Y2Pt3Al (P63/mmc)

The starting structure is a calculated one from the Alexandria database (agm005680323).

We optimised the atoms and lattice with plane-wave r2SCAN in VASP, keeping the symmetry. We then ran GAM (VASP) on the result. For comparison we relaxed it with PBEsol (VASP) and the machine-learned potential PET-OMAD-S.

Computing times, on virtual CPUs of a shared Intel Xeon server
Method | k-points | One run
r2SCAN (VASP) | 7×7×4 | 2.6 min on 4 CPUs
PBEsol (VASP) | 7×7×4 | 2.3 min on 2 CPUs
GAM (VASP) | 7×7×4 | 4.4 min on 1 CPU
PET-OMAD-S | n/a | under 1 s on 1 CPU
One run is the wall time to compute the 12-atom cell from scratch, at fixed geometry with those k-points, plus any analysis of its bands, orbitals and charges, which differs between methods.

GAM is a nonseparable gradient functional of the Minnesota family, made for molecules, including those with transition metals. The density of states is a broadened average over interpolated bands, and can be 20% or more from the value at the Fermi level itself.

Hexagonal, P63/mmc (No. 194), with a = 5.551 Å, c = 8.296 Å
Al 2a (0, 0, 0)
Y 4f (1/3, 2/3, 0.060)
Pt 6h (0.3361, 0.1681, 1/4)

Property | Method and value
Formation energy (eV/atom) | r2SCAN gives −1.279, PBEsol gives −1.190, PET-OMAD-S gives −1.179
Bulk modulus (GPa) | PBEsol gives 157, PET-OMAD-S gives 137
Density of states within 0.4 eV of E_F (states/eV per atom) | r2SCAN gives 0.46, PBEsol gives 0.50, GAM gives 0.54
Shear modulus (GPa) | PBEsol gives 75, PET-OMAD-S gives 59

At 0 K, PBEsol finds no imaginary vibration at the zone centre.